Relaxed structures: Zr4SnS8

In Zr4SnS8, one Zr atom in 8 (site 1 of 2) was replaced by Ta or Bi. All runs used one cell of 26 atoms, in which the atoms and the lattice relaxed.

Zr4SnS8 (R-3m), relaxed in r2SCAN:
{"group": "R-3m", "cell": {"a": 7.28, "c": 20.559}, "sites": [["S", "6c", 0, 0, 0.2621], ["S", "18h", 0.0004, 0.5002, 0.259], ["Sn", "3b", 0, 0, 0.5], ["Zr", "3a", 0, 0, 0], ["Zr", "9e", 0, 0.5, 0]]}

Zr4SnS8 (R-3m), relaxed in PBEsol:
{"group": "R-3m", "cell": {"a": 7.149, "c": 20.452}, "sites": [["S", "6c", 0, 0, 0.261], ["S", "18h", 0.0008, 0.5004, 0.7421], ["Sn", "3b", 0, 0, 0.5], ["Zr", "3a", 0, 0, 0], ["Zr", "9e", 0, 0.5, 0]]}

Zr4SnS8 (R-3m), relaxed in r2SCAN+SOC:
{"group": "R-3m", "cell": {"a": 7.28, "c": 20.556}, "sites": [["S", "6c", 0, 0, 0.262], ["S", "18h", 0.0004, 0.5002, 0.259], ["Sn", "3b", 0, 0, 0.5], ["Zr", "3a", 0, 0, 0], ["Zr", "9e", 0, 0.5, 0]]}

Zr4SnS8 (R-3m), relaxed in HSEsol:
{"group": "R-3m", "cell": {"a": 7.166, "c": 20.487}, "sites": [["S", "6c", 0, 0, 0.2619], ["S", "18h", 0.0003, 0.5001, 0.2587], ["Sn", "3b", 0, 0, 0.5], ["Zr", "3a", 0, 0, 0], ["Zr", "9e", 0, 0.5, 0]]}

Zr4SnS8 (R-3m), relaxed in HSE06:
{"group": "R-3m", "cell": {"a": 7.236, "c": 20.785}, "sites": [["S", "6c", 0, 0, 0.263], ["S", "18h", 0.0009, 0.5005, 0.2598], ["Sn", "3b", 0, 0, 0.5], ["Zr", "3a", 0, 0, 0], ["Zr", "9e", 0, 0.5, 0]]}

Ta substituting for Zr (site 1 of 2) in Zr4SnS8 (R-3m), 1 in 8, relaxed in r2SCAN:
{"group": "R-3m", "cell": {"a": 7.215, "c": 41.022}, "sites": [["S", "6c", 0, 0, 0.1306], ["S", "6c", 0, 0, 0.3696], ["S", "18h", 0.0001, 0.5001, 0.129], ["S", "18h", 0.0107, 0.5054, 0.6299], ["Sn", "6c", 0, 0, 0.2495], ["Ta", "3a", 0, 0, 0], ["Zr", "3b", 0, 0, 0.5], ["Zr", "9d", 0, 0.5, 0.5], ["Zr", "9e", 0, 0.5, 0]]}

Ta substituting for Zr (site 1 of 2) in Zr4SnS8 (R-3m), 1 in 8, relaxed in PBEsol:
{"group": "R-3m", "cell": {"a": 7.086, "c": 40.824}, "sites": [["S", "6c", 0, 0, 0.13], ["S", "6c", 0, 0, 0.3702], ["S", "18h", 0.0016, 0.5008, 0.1285], ["S", "18h", 0.0114, 0.5057, 0.6293], ["Sn", "6c", 0, 0, 0.2497], ["Ta", "3a", 0, 0, 0], ["Zr", "3b", 0, 0, 0.5], ["Zr", "9d", 0, 0.5, 0.5], ["Zr", "9e", 0, 0.5, 0]]}

Ta substituting for Zr (site 1 of 2) in Zr4SnS8 (R-3m), 1 in 8, relaxed in r2SCAN+SOC:
{"group": "R-3m", "cell": {"a": 7.217, "c": 41.005}, "sites": [["S", "6c", 0, 0, 0.1306], ["S", "6c", 0, 0, 0.3696], ["S", "18h", 0.0001, 0.5001, 0.129], ["S", "18h", 0.0107, 0.5053, 0.6299], ["Sn", "6c", 0, 0, 0.2495], ["Ta", "3a", 0, 0, 0], ["Zr", "3b", 0, 0, 0.5], ["Zr", "9d", 0, 0.5, 0.5], ["Zr", "9e", 0, 0.5, 0]]}

Ta substituting for Zr (site 1 of 2) in Zr4SnS8 (R-3m), 1 in 8, relaxed in HSEsol:
{"group": "R-3m", "cell": {"a": 7.099, "c": 40.855}, "sites": [["S", "6c", 0, 0, 0.1305], ["S", "6c", 0, 0, 0.3698], ["S", "18h", 0.0003, 0.5002, 0.1289], ["S", "18h", 0.0106, 0.5053, 0.6296], ["Sn", "6c", 0, 0, 0.2501], ["Ta", "3a", 0, 0, 0], ["Zr", "3b", 0, 0, 0.5], ["Zr", "9d", 0, 0.5, 0.5], ["Zr", "9e", 0, 0.5, 0]]}

Ta substituting for Zr (site 1 of 2) in Zr4SnS8 (R-3m), 1 in 8, relaxed in HSE06:
{"group": "R-3m", "cell": {"a": 7.167, "c": 41.503}, "sites": [["S", "6c", 0, 0, 0.1311], ["S", "6c", 0, 0, 0.3692], ["S", "18h", 0.0004, 0.5002, 0.8706], ["S", "18h", 0.0098, 0.5049, 0.6302], ["Sn", "6c", 0, 0, 0.2498], ["Ta", "3a", 0, 0, 0], ["Zr", "3b", 0, 0, 0.5], ["Zr", "9d", 0, 0.5, 0.5], ["Zr", "9e", 0, 0.5, 0]]}

Bi substituting for Zr (site 1 of 2) in Zr4SnS8 (R-3m), 1 in 8, relaxed in r2SCAN:
{"group": "R-3m", "cell": {"a": 7.418, "c": 40.925}, "sites": [["Bi", "3a", 0, 0, 0], ["S", "6c", 0, 0, 0.1316], ["S", "6c", 0, 0, 0.368], ["S", "18h", 0.0014, 0.5007, 0.87], ["S", "18h", 0.0164, 0.5082, 0.3714], ["Sn", "6c", 0, 0, 0.2495], ["Zr", "3b", 0, 0, 0.5], ["Zr", "9d", 0, 0.5, 0.5], ["Zr", "9e", 0, 0.5, 0]]}

Bi substituting for Zr (site 1 of 2) in Zr4SnS8 (R-3m), 1 in 8, relaxed in PBEsol:
{"group": "R-3m", "cell": {"a": 7.297, "c": 40.731}, "sites": [["Bi", "3a", 0, 0, 0], ["S", "6c", 0, 0, 0.1312], ["S", "6c", 0, 0, 0.3684], ["S", "18h", 0.0004, 0.5002, 0.8705], ["S", "18h", 0.0167, 0.5083, 0.3719], ["Sn", "6c", 0, 0, 0.2491], ["Zr", "3b", 0, 0, 0.5], ["Zr", "9d", 0, 0.5, 0.5], ["Zr", "9e", 0, 0.5, 0]]}

Bi substituting for Zr (site 1 of 2) in Zr4SnS8 (R-3m), 1 in 8, relaxed in r2SCAN+SOC:
{"group": "R-3m", "cell": {"a": 7.426, "c": 41.009}, "sites": [["Bi", "3a", 0, 0, 0], ["S", "6c", 0, 0, 0.1317], ["S", "6c", 0, 0, 0.3679], ["S", "18h", 0.0019, 0.501, 0.8697], ["S", "18h", 0.0179, 0.509, 0.3715], ["Sn", "6c", 0, 0, 0.2506], ["Zr", "3b", 0, 0, 0.5], ["Zr", "9d", 0, 0.5, 0.5], ["Zr", "9e", 0, 0.5, 0]]}

Bi substituting for Zr (site 1 of 2) in Zr4SnS8 (R-3m), 1 in 8, relaxed in HSEsol:
{"group": "R-3m", "cell": {"a": 7.308, "c": 40.746}, "sites": [["Bi", "3a", 0, 0, 0], ["S", "6c", 0, 0, 0.1316], ["S", "6c", 0, 0, 0.3681], ["S", "18h", 0.0015, 0.5008, 0.8701], ["S", "18h", 0.0165, 0.5082, 0.3715], ["Sn", "6c", 0, 0, 0.2495], ["Zr", "3b", 0, 0, 0.5], ["Zr", "9d", 0, 0.5, 0.5], ["Zr", "9e", 0, 0.5, 0]]}

Bi substituting for Zr (site 1 of 2) in Zr4SnS8 (R-3m), 1 in 8, relaxed in HSE06:
{"group": "R-3m", "cell": {"a": 7.38, "c": 41.384}, "sites": [["Bi", "3a", 0, 0, 0], ["S", "6c", 0, 0, 0.1322], ["S", "6c", 0, 0, 0.3675], ["S", "18h", 0.0022, 0.5011, 0.8696], ["S", "18h", 0.017, 0.5085, 0.3709], ["Sn", "6c", 0, 0, 0.2495], ["Zr", "3b", 0, 0, 0.5], ["Zr", "9d", 0, 0.5, 0.5], ["Zr", "9e", 0, 0.5, 0]]}
